Relaxed structures: Al2ZrO5

Biaxial strain was applied to Al2ZrO5 in the (001) plane. Positive strain is tensile. The atoms and the rest of the lattice relaxed, so that the only stress is the imposed one.

Al2ZrO5 (Cmcm), relaxed in OFR2 (VASP):
{"group": "Cmcm", "cell": {"a": 3.639, "b": 9.555, "c": 10.229}, "sites": [["Al", "8f", 0, 0.1371, 0.5476], ["O", "4c", 0, 0.2184, 0.75], ["O", "8f", 0, 0.04, 0.1129], ["O", "8f", 0, 0.3104, 0.0606], ["Zr", "4c", 0, 0.1886, 0.25]]}

Al2ZrO5 (Cmcm), -1% biaxial strain in the (001) plane, relaxed in r2SCAN (our DFT code):
{"group": "Cmcm", "cell": {"a": 3.596, "b": 9.44, "c": 10.419}, "sites": [["Al", "8f", 0, 0.1374, 0.5446], ["O", "4c", 0, 0.2205, 0.75], ["O", "8f", 0, 0.0391, 0.1118], ["O", "8f", 0, 0.3103, 0.0611], ["Zr", "4c", 0, 0.1857, 0.25]]}

Al2ZrO5 (Cmcm), -1% biaxial strain in the (001) plane, relaxed in PBEsol (our DFT code):
{"group": "Cmcm", "cell": {"a": 3.609, "b": 9.458, "c": 10.333}, "sites": [["Al", "8f", 0, 0.1375, 0.546], ["O", "4c", 0, 0.2192, 0.75], ["O", "8f", 0, 0.0397, 0.1127], ["O", "8f", 0, 0.3104, 0.0613], ["Zr", "4c", 0, 0.1875, 0.25]]}

Al2ZrO5 (Cmcm), -1% biaxial strain in the (001) plane, relaxed in OFR2 (VASP):
{"group": "Cmcm", "cell": {"a": 3.603, "b": 9.46, "c": 10.349}, "sites": [["Al", "8f", 0, 0.1373, 0.5458], ["O", "4c", 0, 0.2182, 0.75], ["O", "8f", 0, 0.0396, 0.1126], ["O", "8f", 0, 0.3105, 0.0611], ["Zr", "4c", 0, 0.1874, 0.25]]}

Al2ZrO5 (Cmcm), -0.5% biaxial strain in the (001) plane, relaxed in r2SCAN (our DFT code):
{"group": "Cmcm", "cell": {"a": 3.614, "b": 9.488, "c": 10.358}, "sites": [["Al", "8f", 0, 0.1373, 0.5455], ["O", "4c", 0, 0.2205, 0.75], ["O", "8f", 0, 0.0393, 0.112], ["O", "8f", 0, 0.3103, 0.0609], ["Zr", "4c", 0, 0.1865, 0.25]]}

Al2ZrO5 (Cmcm), -0.5% biaxial strain in the (001) plane, relaxed in PBEsol (our DFT code):
{"group": "Cmcm", "cell": {"a": 3.628, "b": 9.505, "c": 10.276}, "sites": [["Al", "8f", 0, 0.1374, 0.5468], ["O", "4c", 0, 0.2194, 0.75], ["O", "8f", 0, 0.0399, 0.1129], ["O", "8f", 0, 0.3103, 0.0611], ["Zr", "4c", 0, 0.1881, 0.25]]}

Al2ZrO5 (Cmcm), -0.5% biaxial strain in the (001) plane, relaxed in OFR2 (VASP):
{"group": "Cmcm", "cell": {"a": 3.621, "b": 9.507, "c": 10.29}, "sites": [["Al", "8f", 0, 0.1372, 0.5466], ["O", "4c", 0, 0.2184, 0.75], ["O", "8f", 0, 0.0398, 0.1128], ["O", "8f", 0, 0.3105, 0.0608], ["Zr", "4c", 0, 0.188, 0.25]]}

Al2ZrO5 (Cmcm), +0.5% biaxial strain in the (001) plane, relaxed in r2SCAN (our DFT code):
{"group": "Cmcm", "cell": {"a": 3.651, "b": 9.583, "c": 10.242}, "sites": [["Al", "8f", 0, 0.1369, 0.5471], ["O", "4c", 0, 0.2206, 0.75], ["O", "8f", 0, 0.0398, 0.1123], ["O", "8f", 0, 0.3102, 0.0605], ["Zr", "4c", 0, 0.1879, 0.25]]}

Al2ZrO5 (Cmcm), +0.5% biaxial strain in the (001) plane, relaxed in PBEsol (our DFT code):
{"group": "Cmcm", "cell": {"a": 3.664, "b": 9.601, "c": 10.168}, "sites": [["Al", "8f", 0, 0.1371, 0.5482], ["O", "4c", 0, 0.2198, 0.75], ["O", "8f", 0, 0.0403, 0.1132], ["O", "8f", 0, 0.3101, 0.0606], ["Zr", "4c", 0, 0.1892, 0.25]]}

Al2ZrO5 (Cmcm), +0.5% biaxial strain in the (001) plane, relaxed in OFR2 (VASP):
{"group": "Cmcm", "cell": {"a": 3.658, "b": 9.603, "c": 10.172}, "sites": [["Al", "8f", 0, 0.1369, 0.5485], ["O", "4c", 0, 0.2185, 0.75], ["O", "8f", 0, 0.0403, 0.1131], ["O", "8f", 0, 0.3103, 0.0603], ["Zr", "4c", 0, 0.1892, 0.25]]}

Al2ZrO5 (Cmcm), +1% biaxial strain in the (001) plane, relaxed in OFR2 (VASP):
{"group": "Cmcm", "cell": {"a": 3.676, "b": 9.651, "c": 10.123}, "sites": [["Al", "8f", 0, 0.1368, 0.5491], ["O", "4c", 0, 0.2188, 0.75], ["O", "8f", 0, 0.0404, 0.1132], ["O", "8f", 0, 0.3102, 0.0601], ["Zr", "4c", 0, 0.1896, 0.25]]}

Al2ZrO5 (Cmcm), +1% biaxial strain in the (001) plane, other dimensions held, relaxed in r2SCAN (our DFT code):
{"group": "Cmcm", "cell": {"a": 3.669, "b": 9.631, "c": 10.299}, "sites": [["Al", "8f", 0, 0.137, 0.5465], ["O", "4c", 0, 0.223, 0.75], ["O", "8f", 0, 0.0394, 0.1121], ["O", "8f", 0, 0.3093, 0.0608], ["Zr", "4c", 0, 0.1868, 0.25]]}

Al2ZrO5 (Cmcm), +1% biaxial strain in the (001) plane, other dimensions held, relaxed in PBEsol (our DFT code):
{"group": "Cmcm", "cell": {"a": 3.682, "b": 9.649, "c": 10.221}, "sites": [["Al", "8f", 0, 0.1372, 0.5478], ["O", "4c", 0, 0.222, 0.75], ["O", "8f", 0, 0.0399, 0.113], ["O", "8f", 0, 0.3093, 0.061], ["Zr", "4c", 0, 0.1883, 0.25]]}

Al2ZrO5 (Cmcm), +1% biaxial strain in the (001) plane, other dimensions held, relaxed in OFR2 (VASP):
{"group": "Cmcm", "cell": {"a": 3.676, "b": 9.651, "c": 10.228}, "sites": [["Al", "8f", 0, 0.137, 0.5479], ["O", "4c", 0, 0.2208, 0.75], ["O", "8f", 0, 0.0399, 0.1129], ["O", "8f", 0, 0.3095, 0.0607], ["Zr", "4c", 0, 0.1882, 0.25]]}
